Relaxed structures: In5P4As

In In5P4As, one P atom in 16 (site 1 of 4) was replaced by Si or S. All runs used one cell of 40 atoms, in which the atoms and the lattice relaxed.

In5P4As (R3m), relaxed in SCAN (VASP):
{"group": "R3m", "cell": {"a": 4.192, "c": 51.378}, "sites": [["As", "3a", 0, 0, 0.3503], ["In", "3a", 0, 0, 0.2], ["In", "3a", 0, 0, 0.4015], ["In", "3a", 0, 0, 0.5993], ["In", "3a", 0, 0, 0.8007], ["In", "3a", 0, 0, 0.9984], ["P", "3a", 0, 0, 0.1503], ["P", "3a", 0, 0, 0.5496], ["P", "3a", 0, 0, 0.751], ["P", "3a", 0, 0, 0.9488]]}

Si substituting for P (site 1 of 4) in In5P4As (R3m), 1 in 16, spin-polarized, relaxed in PBEsol (VASP):
{"group": "R3m", "cell": {"a": 8.369, "c": 51.497}, "sites": [["As", "3a", 0, 0, 0.1499], ["As", "9b", 0.167, 0.334, 0.4824], ["In", "3a", 0, 0, 0.0987], ["In", "3a", 0, 0, 0.3011], ["In", "3a", 0, 0, 0.5017], ["In", "3a", 0, 0, 0.6986], ["In", "3a", 0, 0, 0.9006], ["In", "9b", 0.001, 0.5005, 0.5019], ["In", "9b", 0.0012, 0.5006, 0.6994], ["In", "9b", 0.1667, 0.3334, 0.6332], ["In", "9b", 0.1674, 0.3349, 0.2345], ["In", "9b", 0.1675, 0.335, 0.4314], ["P", "3a", 0, 0, 0.3505], ["P", "3a", 0, 0, 0.7481], ["P", "3a", 0, 0, 0.9502], ["P", "9b", 0.0007, 0.5004, 0.7489], ["P", "9b", 0.0028, 0.5014, 0.9508], ["P", "9b", 0.1671, 0.3341, 0.6828], ["P", "9b", 0.1673, 0.3346, 0.8846], ["Si", "3a", 0, 0, 0.5508]]}

S substituting for P (site 1 of 4) in In5P4As (R3m), 1 in 16, relaxed in PBEsol (VASP) (doubtful):
{"group": "R3m", "cell": {"a": 8.412, "c": 51.249}, "sites": [["As", "3a", 0, 0, 0.8507], ["As", "9b", 0.0021, 0.5011, 0.8502], ["In", "3a", 0, 0, 0.0985], ["In", "3a", 0, 0, 0.3007], ["In", "3a", 0, 0, 0.5], ["In", "3a", 0, 0, 0.7], ["In", "3a", 0, 0, 0.9022], ["In", "9b", 0.0002, 0.5001, 0.301], ["In", "9b", 0.0006, 0.5003, 0.6997], ["In", "9b", 0.002, 0.501, 0.4988], ["In", "9b", 0.1669, 0.3338, 0.2352], ["In", "9b", 0.1719, 0.3437, 0.432], ["P", "3a", 0, 0, 0.0491], ["P", "3a", 0, 0, 0.2508], ["P", "3a", 0, 0, 0.6503], ["P", "9b", 0.0005, 0.5003, 0.2511], ["P", "9b", 0.0014, 0.5007, 0.0493], ["P", "9b", 0.1667, 0.3335, 0.9834], ["P", "9b", 0.1678, 0.3356, 0.7824], ["S", "3a", 0, 0, 0.4487]]}

S substituting for P (site 1 of 4) in In5P4As (R3m), 1 in 16, relaxed in SCAN (VASP):
{"group": "R3m", "cell": {"a": 8.43, "c": 51.271}, "sites": [["As", "3a", 0, 0, 0.1493], ["As", "9b", 0.1673, 0.3346, 0.4831], ["In", "3a", 0, 0, 0.0978], ["In", "3a", 0, 0, 0.3003], ["In", "3a", 0, 0, 0.5001], ["In", "3a", 0, 0, 0.6998], ["In", "3a", 0, 0, 0.9014], ["In", "9b", 0.0012, 0.5006, 0.699], ["In", "9b", 0.0014, 0.5007, 0.0979], ["In", "9b", 0.0123, 0.5061, 0.9013], ["In", "9b", 0.1669, 0.3337, 0.6337], ["In", "9b", 0.1678, 0.3356, 0.8341], ["P", "3a", 0, 0, 0.3501], ["P", "3a", 0, 0, 0.7495], ["P", "3a", 0, 0, 0.951], ["P", "9b", 0.0001, 0.5, 0.7489], ["P", "9b", 0.0011, 0.5006, 0.3501], ["P", "9b", 0.0022, 0.5011, 0.5509], ["P", "9b", 0.1672, 0.3344, 0.2841], ["S", "3a", 0, 0, 0.5516]]}
